Relaxed structures: InSe

In InSe, every Se atom was replaced by S or Te. Each began in the structure of InSe, and the atoms and the lattice relaxed within its symmetry.

InTe (R3m), held on the lattice of InSe, relaxed in PBE+D3(BJ) (GPAW):
{"group": "R3m", "cell": {"a": 4.025, "c": 24.823}, "sites": [["In", "3a", 0, 0, 0.89], ["In", "3a", 0, 0, 0.9975], ["Te", "3a", 0, 0, 0.1637], ["Te", "3a", 0, 0, 0.3912]]}
